Relaxed structures: Mg2GeSe4

In Mg2GeSe4, every Ge atom was replaced by Si, Sn or Pb. Each began in the structure of Mg2GeSe4, and the atoms and the lattice relaxed within its symmetry.

Mg2GeSe4 (I-42m), relaxed in LDA (VASP):
{"group": "I-42m", "cell": {"a": 6.057, "c": 9.974}, "sites": [["Ge", "2a", 0, 0, 0], ["Mg", "4d", 0, 0.5, 0.25], ["Se", "8i", 0.2437, 0.2437, 0.8892]]}

Mg2GeSe4 (I-42m), relaxed in r2SCAN+SOC (our DFT code):
{"group": "I-42m", "cell": {"a": 6.165, "c": 10.197}, "sites": [["Ge", "2a", 0, 0, 0], ["Mg", "4d", 0, 0.5, 0.25], ["Se", "8i", 0.2353, 0.2353, 0.8853]]}

Mg2GeSe4 (I-42m), relaxed in MS-PBEl (VASP):
{"group": "I-42m", "cell": {"a": 6.251, "c": 10.277}, "sites": [["Ge", "2a", 0, 0, 0], ["Mg", "4d", 0, 0.5, 0.25], ["Se", "8i", 0.2319, 0.2319, 0.8839]]}

Mg2GeSe4 (I-42m), relaxed in PBEsol+D3 (SIESTA) (doubtful: it relaxed to a cell whose proportions differ from the given one's by over 8%):
{"group": "I-42m", "cell": {"a": 6.272, "c": 9.237}, "sites": [["Ge", "2a", 0, 0, 0], ["Mg", "4d", 0, 0.5, 0.25], ["Se", "8i", 0.2466, 0.2466, 0.8939]]}

Mg2SiSe4 (I-42m), relaxed in PBEsol (our DFT code):
{"group": "I-42m", "cell": {"a": 6.153, "c": 9.782}, "sites": [["Mg", "4d", 0, 0.5, 0.25], ["Se", "8i", 0.2315, 0.2315, 0.8908], ["Si", "2a", 0, 0, 0]]}

Mg2SiSe4 (I-42m), relaxed in r2SCAN+SOC (our DFT code):
{"group": "I-42m", "cell": {"a": 6.162, "c": 9.978}, "sites": [["Mg", "4d", 0, 0.5, 0.25], ["Se", "8i", 0.2274, 0.2274, 0.8875], ["Si", "2a", 0, 0, 0]]}

Mg2SiSe4 (I-42m), relaxed in MS-PBEl (VASP):
{"group": "I-42m", "cell": {"a": 6.243, "c": 10.055}, "sites": [["Mg", "4d", 0, 0.5, 0.25], ["Se", "8i", 0.2243, 0.2243, 0.8864], ["Si", "2a", 0, 0, 0]]}

Mg2SiSe4 (I-42m), relaxed in HSE06 (our DFT code):
{"group": "I-42m", "cell": {"a": 6.172, "c": 9.99}, "sites": [["Mg", "4d", 0, 0.5, 0.25], ["Se", "8i", 0.2264, 0.2264, 0.8876], ["Si", "2a", 0, 0, 0]]}

Mg2SiSe4 (I-42m), relaxed in PBEsol+D3 (SIESTA) (doubtful: it relaxed to a cell whose proportions differ from the given one's by over 8%):
{"group": "I-42m", "cell": {"a": 6.227, "c": 9.19}, "sites": [["Mg", "4d", 0, 0.5, 0.25], ["Se", "8i", 0.238, 0.238, 0.896], ["Si", "2a", 0, 0, 0]]}

Mg2SnSe4 (I-42m), relaxed in r2SCAN+SOC (our DFT code):
{"group": "I-42m", "cell": {"a": 6.061, "c": 11.046}, "sites": [["Mg", "4d", 0, 0.5, 0.25], ["Se", "8i", 0.2467, 0.2467, 0.3805], ["Sn", "2a", 0, 0, 0]]}

Mg2SnSe4 (I-42m), relaxed in MS-PBEl (VASP):
{"group": "I-42m", "cell": {"a": 6.167, "c": 11.104}, "sites": [["Mg", "4d", 0, 0.5, 0.25], ["Se", "8i", 0.2489, 0.2489, 0.8787], ["Sn", "2a", 0, 0, 0]]}

Mg2PbSe4 (I-42m), relaxed in PBEsol (our DFT code):
{"group": "I-42m", "cell": {"a": 5.85, "c": 11.585}, "sites": [["Mg", "4d", 0, 0.5, 0.25], ["Pb", "2a", 0, 0, 0], ["Se", "8i", 0.2257, 0.2257, 0.381]]}

Mg2PbSe4 (I-42m), relaxed in LDA (VASP):
{"group": "I-42m", "cell": {"a": 5.687, "c": 11.669}, "sites": [["Mg", "4d", 0, 0.5, 0.25], ["Pb", "2a", 0, 0, 0], ["Se", "8i", 0.2168, 0.2168, 0.382]]}

Mg2PbSe4 (I-42m), relaxed in r2SCAN+SOC (our DFT code):
{"group": "I-42m", "cell": {"a": 5.998, "c": 11.46}, "sites": [["Mg", "4d", 0, 0.5, 0.25], ["Pb", "2a", 0, 0, 0], ["Se", "8i", 0.2358, 0.2358, 0.3777]]}

Mg2PbSe4 (I-42m), relaxed in MS-PBEl (VASP):
{"group": "I-42m", "cell": {"a": 6.127, "c": 11.498}, "sites": [["Mg", "4d", 0, 0.5, 0.25], ["Pb", "2a", 0, 0, 0], ["Se", "8i", 0.2419, 0.2419, 0.3755]]}

Mg2PbSe4 (I-42m), relaxed in HSE06 (our DFT code):
{"group": "I-42m", "cell": {"a": 6.036, "c": 11.426}, "sites": [["Mg", "4d", 0, 0.5, 0.25], ["Pb", "2a", 0, 0, 0], ["Se", "8i", 0.2394, 0.2394, 0.3774]]}

Mg2SnSe4 (I-42m), held on the lattice of Mg2GeSe4, relaxed in r2SCAN (our DFT code):
{"group": "I-42m", "cell": {"a": 6.165, "c": 10.195}, "sites": [["Mg", "4d", 0, 0.5, 0.25], ["Se", "8i", 0.2449, 0.2449, 0.3824], ["Sn", "2a", 0, 0, 0]]}

Mg2SnSe4 (I-42m), held on the lattice of Mg2GeSe4, relaxed in PBEsol (our DFT code):
{"group": "I-42m", "cell": {"a": 6.148, "c": 10.02}, "sites": [["Mg", "4d", 0, 0.5, 0.25], ["Se", "8i", 0.2402, 0.2402, 0.3858], ["Sn", "2a", 0, 0, 0]]}

Mg2SnSe4 (I-42m), held on the lattice of Mg2GeSe4, relaxed in r2SCAN+SOC (our DFT code):
{"group": "I-42m", "cell": {"a": 6.165, "c": 10.198}, "sites": [["Mg", "4d", 0, 0.5, 0.25], ["Se", "8i", 0.2449, 0.2449, 0.3824], ["Sn", "2a", 0, 0, 0]]}

Mg2SnSe4 (I-42m), held on the lattice of Mg2GeSe4, relaxed in MS-PBEl (VASP):
{"group": "I-42m", "cell": {"a": 6.251, "c": 10.277}, "sites": [["Mg", "4d", 0, 0.5, 0.25], ["Se", "8i", 0.2483, 0.2483, 0.3808], ["Sn", "2a", 0, 0, 0]]}

Mg2SnSe4 (I-42m), held on the lattice of Mg2GeSe4, relaxed in HSE06 (our DFT code):
{"group": "I-42m", "cell": {"a": 6.171, "c": 10.242}, "sites": [["Mg", "4d", 0, 0.5, 0.25], ["Se", "8i", 0.2464, 0.2464, 0.3822], ["Sn", "2a", 0, 0, 0]]}

Mg2SnSe4 (I-42m), held on the lattice of Mg2GeSe4, relaxed in PBEsol+D3 (SIESTA) (doubtful: it relaxed to a cell whose proportions differ from the given one's by over 8%):
{"group": "I-42m", "cell": {"a": 6.273, "c": 9.233}, "sites": [["Mg", "4d", 0, 0.5, 0.25], ["Se", "8i", 0.2348, 0.2348, 0.3916], ["Sn", "2a", 0, 0, 0]]}
